Relaxed structures: CoAgCu

Films of CoAgCu with (110) faces were cut to different thicknesses. Each has the bulk's composition, and bare surfaces. The in-plane lattice was held at the bulk's, and all atoms relaxed.

CoAgCu (I4mm), spin-polarized, relaxed in LDA (VASP):
{"group": "I4mm", "cell": {"a": 2.611, "c": 10.947}, "sites": [["Ag", "2a", 0, 0, 0.9997], ["Co", "2a", 0, 0, 0.3228], ["Cu", "2a", 0, 0, 0.6775]]}

The (110) surface of CoAgCu (I4mm), 3.7 Å film, spin-polarized, relaxed in LDA (VASP):
6
Lattice="5.7766 0.0031 0 -1.182 3.4982 0 0 0 14.8473" pbc="T T F"
Ag 5.146 1.739 6.355
Cu 2.849 2.911 6.557
Co 1.785 0.603 6.783
Co 1.194 2.352 8.064
Cu 3.44 1.162 8.29
Ag 4.555 3.488 8.493

The (110) surface of CoAgCu (I4mm), 5.5 Å film, spin-polarized, relaxed in LDA (VASP):
9
Lattice="5.7766 0.0031 0 -1.182 3.4982 0 0 0 16.6947" pbc="T T F"
Ag -0.57 1.756 6.33
Cu 2.734 2.872 6.568
Co 1.825 0.617 6.832
Cu 3.5 1.183 8.347
Co 1.203 2.355 8.347
Ag 4.516 3.474 8.347
Co 1.825 0.617 9.863
Cu 2.734 2.872 10.126
Ag -0.57 1.756 10.365

The (110) surface of CoAgCu (I4mm), 7.4 Å film, spin-polarized, relaxed in LDA (VASP):
12
Lattice="5.7766 0.0031 0 -1.182 3.4982 0 0 0 18.542" pbc="T T F"
Ag 5.169 1.747 6.324
Cu 2.787 2.89 6.573
Co 1.852 0.626 6.781
Co 1.203 2.355 8.219
Ag 4.577 3.495 8.314
Cu 3.381 1.142 8.428
Cu 2.79 2.891 10.114
Ag 5.168 1.746 10.228
Co 1.794 0.606 10.323
Co 1.261 2.375 11.761
Cu 3.378 1.141 11.969
Ag 4.578 3.496 12.218

The (110) surface of CoAgCu (I4mm), 9.2 Å film, spin-polarized, relaxed in LDA (VASP):
15
Lattice="5.7766 0.0031 0 -1.182 3.4982 0 0 0 20.3893" pbc="T T F"
Ag -0.591 1.749 6.325
Cu 2.766 2.883 6.559
Co 1.851 0.625 6.81
Co 1.222 2.362 8.269
Ag 4.541 3.483 8.305
Cu 3.41 1.152 8.438
Co 1.808 0.611 10.195
Ag -0.532 1.769 10.195
Cu 2.715 2.866 10.195
Cu 3.41 1.152 11.952
Co 1.222 2.362 12.12
Ag 4.541 3.483 12.084
Co 1.851 0.625 13.579
Cu 2.766 2.883 13.83
Ag -0.591 1.749 14.065
